Crystal record: Mg6AgSn (P4/mmm)

Mg6AgSn was built from Mg6InSn (P4/mmm) by replacing In by Ag.

We optimised the atoms and lattice with plane-wave r2SCAN in our DFT code, keeping the symmetry. For comparison we relaxed it with the hybrid HSE06 (our DFT code) and PBEsol (our DFT code).

Computing times, on virtual CPUs of a shared AMD EPYC server
Method | k-points | One run
r2SCAN (our DFT code) | 9×9×4 | 48 s on 1 CPU
PBEsol (our DFT code) | 9×9×4 | 41 s on 1 CPU
TPSS (VASP) | 9×9×4 | not given
rMS-RPBEl (VASP) | 9×9×4 | not given
HSE03 (our DFT code) | 7×7×3 | 44 s on 4 CPUs
HSE06 (our DFT code) | 7×7×3 | 41 s on 4 CPUs
One run is the wall time to compute the 8-atom cell from scratch, at fixed geometry with those k-points, plus any analysis of its bands, orbitals and charges, which differs between methods.

The resistivity is only the part that phonons cause in a perfect, ordered crystal, by the Boltzmann equation with harmonic phonons and no thermal expansion. In tests, half of 74 compounds measured 1.1 to 2 times r2SCAN's value, or 1.2 to 2.1 times PBEsol's, in part from their defects. A quarter measured more, carbides often several times as much, and a few about a third less than was computed. The mean over directions is the inverse of the mean conductivity, and is near a polycrystal's value. HSE06 tends to make a metal's bands too wide and its moments too large, so a GGA is often nearer to measurement.

The crystal is tetragonal (P4/mmm). Its primitive cell in extended XYZ format, in Å:
8
Lattice="4.3818 0 0 0 4.3818 0 0 0 8.7761" pbc="T T T"
Mg 0 0 0
Mg 0 0 4.388
Mg 0 2.191 2.103
Mg 0 2.191 6.674
Mg 2.191 0 2.103
Mg 2.191 0 6.674
Ag 2.191 2.191 0
Sn 2.191 2.191 4.388

Property | Method and value
Formation energy (eV/atom) | r2SCAN gives −0.100, HSE06 gives −0.097, PBEsol gives −0.126
Volume per atom (Å³) | r2SCAN gives 21.06, HSE06 gives 21.45, PBEsol gives 20.87
Resistivity from phonons at 300 K (mean over directions), in μΩ cm | r2SCAN gives 8.64, PBEsol gives 8.71
Bulk modulus (GPa) | HSE06 gives 46, PBEsol gives 48

It has no band gap in r2SCAN, and the states at the Fermi level are mainly Mg s and Mg p. It has none in HSE03 or HSE06 either.

At 0 K, r2SCAN finds no imaginary vibration in a supercell of 144 atoms.